Relaxed structures: Cu2SiS3

Films of Cu2SiS3 were cut with (010) or (100) faces. Each has the bulk's composition, and bare surfaces. Indices refer to the conventional cell of the ordered crystal (Imm2). The in-plane lattice was held at the bulk's, and all atoms relaxed.

Cu2SiS3 (Imm2), relaxed in HSE06 (our DFT code):
{"group": "Imm2", "cell": {"a": 3.623, "b": 10.996, "c": 5.365}, "sites": [["Cu", "4d", 0, 0.3371, 0.9981], ["S", "2b", 0, 0.5, 0.7171], ["S", "4d", 0, 0.1612, 0.7607], ["Si", "2a", 0, 0, 0.9653]]}

Cu2SiS3 (Imm2), relaxed in r2SCAN+D4 (our DFT code):
{"group": "Imm2", "cell": {"a": 3.618, "b": 10.873, "c": 5.252}, "sites": [["Cu", "4d", 0, 0.337, 0.0017], ["S", "2b", 0, 0.5, 0.2763], ["S", "4d", 0, 0.1632, 0.2436], ["Si", "2a", 0, 0, 0.0331]]}

The (010) surface of Cu2SiS3 (Imm2), 10.8 Å film, relaxed in HSE06 (our DFT code):
12
Lattice="3.6222 0 0 0 5.3652 0 0 0 21.9966" pbc="T T F"
S 1.811 1.413 6.418
Cu 0 0.22 7.019
Si 1.811 2.419 8.225
S 0 3.763 8.284
S 1.811 1.355 10.028
Cu 0 5.315 10.039
Cu 1.811 2.632 11.958
S 0 4.038 11.968
S 1.811 1.081 13.713
Si 0 5.102 13.772
Cu 1.811 2.903 14.978
S 0 4.096 15.579

The (010) surface of Cu2SiS3 (Imm2), 10.8 Å film, relaxed in PBEsol (our DFT code):
12
Lattice="3.6336 0 0 0 5.2031 0 0 0 21.9966" pbc="T T F"
S 1.817 1.322 6.447
Cu 0 0.284 7.155
Si 1.817 2.33 8.269
S 0 3.667 8.332
Cu 0 5.169 10.027
S 1.817 1.276 10.102
S 0 3.877 11.895
Cu 1.817 2.567 11.969
S 1.817 1.066 13.664
Si 0 4.931 13.728
Cu 1.817 2.886 14.842
S 0 3.923 15.55

The (010) surface of Cu2SiS3 (Imm2), 10.8 Å film, relaxed in r2SCAN (our DFT code):
12
Lattice="3.634 0 0 0 5.2737 0 0 0 21.9966" pbc="T T F"
S 1.817 1.36 6.434
Cu 0 0.245 7.075
Si 1.817 2.375 8.245
S 0 3.718 8.306
Cu 0 5.229 10.037
S 1.817 1.311 10.061
S 0 3.948 11.935
Cu 1.817 2.592 11.96
S 1.817 1.081 13.69
Si 0 5.012 13.752
Cu 1.817 2.881 14.921
S 0 3.997 15.562

The (010) surface of Cu2SiS3 (Imm2), 10.8 Å film, relaxed in r2SCAN+D4 (our DFT code):
12
Lattice="3.6178 0 0 0 5.2517 0 0 0 21.9966" pbc="T T F"
S 1.809 1.361 6.437
Cu 0 0.241 7.084
Si 1.809 2.365 8.252
S 0 3.704 8.319
Cu 0 5.204 10.044
S 1.809 1.303 10.065
S 0 3.929 11.932
Cu 1.809 2.579 11.952
S 1.809 1.079 13.677
Si 0 4.991 13.745
Cu 1.809 2.867 14.913
S 0 3.987 15.56

The (010) surface of Cu2SiS3 (Imm2), 10.8 Å film, relaxed in LDA (CP2K):
12
Lattice="3.608 0 0 0 5.1586 0 0 0 21.9966" pbc="T T F"
S 1.804 1.319 6.477
Cu 0 0.269 7.145
Si 1.804 2.312 8.291
S 0 3.639 8.352
Cu 0 5.124 10.038
S 1.804 1.265 10.108
S 0 3.844 11.889
Cu 1.804 2.545 11.959
S 1.804 1.06 13.645
Si 0 4.891 13.706
Cu 1.804 2.848 14.851
S 0 3.898 15.52

The (100) surface of Cu2SiS3 (Imm2), 10.9 Å film, relaxed in HSE06 (our DFT code):
36
Lattice="10.9962 0 0 0 5.3652 0 0 0 22.0842" pbc="T T F"
S 3.77 1.434 6.143
S 7.227 1.434 6.143
S 0 1.21 6.566
Cu 1.888 2.363 7.008
Cu 9.108 2.363 7.008
Si 5.498 2.001 7.1
Cu 3.635 0.397 8.142
Cu 7.361 0.397 8.142
Si 0 5.29 8.197
S 1.834 4.212 8.26
S 9.162 4.212 8.26
S 5.498 3.72 8.421
Cu 1.851 2.69 10.003
Cu 9.145 2.69 10.003
S 0 1.176 10.097
S 3.748 1.338 10.19
S 7.249 1.338 10.19
Si 5.498 2.509 10.249
Si 0 5.192 11.835
S 1.75 4.021 11.894
S 9.246 4.021 11.894
S 5.498 3.859 11.987
Cu 3.647 0.007 12.081
Cu 7.35 0.007 12.081
S 0 1.037 13.663
S 3.664 1.529 13.824
S 7.332 1.529 13.824
Si 5.498 2.607 13.887
Cu 1.863 3.08 13.942
Cu 9.133 3.08 13.942
Si 0 4.684 14.984
Cu 3.61 5.046 15.077
Cu 7.386 5.046 15.077
S 5.498 3.893 15.518
S 1.729 4.116 15.942
S 9.268 4.116 15.942

The (100) surface of Cu2SiS3 (Imm2), 10.9 Å film, relaxed in PBEsol (our DFT code):
36
Lattice="10.8395 0 0 0 5.2031 0 0 0 22.0842" pbc="T T F"
S 3.683 1.358 6.176
S 7.157 1.358 6.176
S 0 1.216 6.545
Cu 1.89 2.231 7.117
Cu 8.949 2.231 7.117
Si 5.42 1.874 7.208
Cu 3.68 0.333 8.182
Cu 7.159 0.333 8.182
Si 0 5.155 8.199
S 1.853 4.078 8.288
S 8.986 4.078 8.288
S 5.42 3.72 8.427
Cu 1.824 2.626 10.008
Cu 9.015 2.626 10.008
S 0 1.234 10.082
S 3.662 1.299 10.201
S 7.178 1.299 10.201
Si 5.42 2.494 10.256
Si 0 5.095 11.829
S 1.758 3.901 11.883
S 9.081 3.901 11.883
S 5.42 3.835 12.002
Cu 3.595 0.025 12.076
Cu 7.244 0.025 12.076
S 0 1.119 13.657
S 3.567 1.476 13.796
S 7.273 1.476 13.796
Si 5.42 2.553 13.885
Cu 1.739 2.934 13.902
Cu 9.1 2.934 13.902
Si 0 4.475 14.876
Cu 3.529 4.832 14.967
Cu 7.31 4.832 14.967
S 5.42 3.818 15.539
S 1.737 3.96 15.908
S 9.102 3.96 15.908

The (100) surface of Cu2SiS3 (Imm2), 10.9 Å film, relaxed in r2SCAN (our DFT code):
36
Lattice="10.9181 0 0 0 5.2737 0 0 0 22.0842" pbc="T T F"
S 3.718 1.391 6.145
S 7.2 1.391 6.145
S 0 1.222 6.556
Cu 1.901 2.293 7.062
Cu 9.017 2.293 7.062
Si 5.459 1.897 7.16
Cu 3.688 0.371 8.154
Cu 7.23 0.371 8.154
Si 0 5.214 8.19
S 1.845 4.136 8.27
S 9.073 4.136 8.27
S 5.459 3.706 8.414
Cu 1.84 2.655 10.002
Cu 9.078 2.655 10.002
S 0 1.209 10.091
S 3.705 1.316 10.197
S 7.213 1.316 10.197
Si 5.459 2.504 10.249
Si 0 5.141 11.835
S 1.754 3.953 11.887
S 9.164 3.953 11.887
S 5.459 3.846 11.993
Cu 3.619 0.018 12.082
Cu 7.299 0.018 12.082
S 0 1.069 13.67
S 3.614 1.5 13.814
S 7.304 1.5 13.814
Si 5.459 2.577 13.895
Cu 1.771 3.008 13.93
Cu 9.147 3.008 13.93
Si 0 4.534 14.925
Cu 3.558 4.93 15.023
Cu 7.361 4.93 15.023
S 5.459 3.859 15.528
S 1.741 4.028 15.939
S 9.177 4.028 15.939

The (100) surface of Cu2SiS3 (Imm2), 10.9 Å film, relaxed in r2SCAN+D4 (our DFT code):
36
Lattice="10.8736 0 0 0 5.2517 0 0 0 22.0842" pbc="T T F"
S 3.699 1.382 6.154
S 7.174 1.382 6.154
S 0 1.215 6.561
Cu 1.894 2.286 7.077
Cu 8.98 2.286 7.077
Si 5.437 1.889 7.168
Cu 3.691 0.352 8.162
Cu 7.182 0.352 8.162
Si 0 5.194 8.199
S 1.842 4.12 8.287
S 9.031 4.12 8.287
S 5.437 3.702 8.418
Cu 1.831 2.645 10.014
Cu 9.042 2.645 10.014
S 0 1.213 10.094
S 3.688 1.313 10.196
S 7.186 1.313 10.196
Si 5.437 2.501 10.253
Si 0 5.127 11.832
S 1.749 3.939 11.889
S 9.125 3.939 11.889
S 5.437 3.839 11.99
Cu 3.606 0.019 12.07
Cu 7.268 0.019 12.07
S 0 1.076 13.666
S 3.594 1.495 13.797
S 7.279 1.495 13.797
Si 5.437 2.569 13.885
Cu 1.746 2.978 13.922
Cu 9.128 2.978 13.922
Si 0 4.515 14.916
Cu 3.543 4.912 15.007
Cu 7.33 4.912 15.007
S 5.437 3.841 15.523
S 1.738 4.008 15.93
S 9.136 4.008 15.93

The (100) surface of Cu2SiS3 (Imm2), 10.9 Å film, relaxed in LDA (CP2K):
36
Lattice="10.7568 0 0 0 5.1586 0 0 0 22.0842" pbc="T T F"
S 3.652 1.342 6.208
S 7.105 1.342 6.208
S 0 1.199 6.577
Cu 1.872 2.215 7.138
Cu 8.885 2.215 7.138
Si 5.378 1.873 7.211
Cu 3.675 0.297 8.205
Cu 7.082 0.297 8.205
Si 0 5.11 8.225
S 1.84 4.043 8.314
S 8.917 4.043 8.314
S 5.378 3.701 8.438
Cu 1.807 2.612 10.031
Cu 8.949 2.612 10.031
S 0 1.23 10.092
S 3.633 1.297 10.197
S 7.124 1.297 10.197
Si 5.378 2.479 10.261
Si 0 5.058 11.823
S 1.745 3.876 11.887
S 9.011 3.876 11.887
S 5.378 3.81 11.992
Cu 3.571 0.032 12.053
Cu 7.186 0.032 12.053
S 0 1.122 13.646
S 3.538 1.464 13.77
S 7.218 1.464 13.77
Si 5.378 2.53 13.86
Cu 1.704 2.876 13.879
Cu 9.053 2.876 13.879
Si 0 4.452 14.873
Cu 3.506 4.794 14.946
Cu 7.251 4.794 14.946
S 5.378 3.778 15.507
S 1.727 3.922 15.876
S 9.03 3.922 15.876
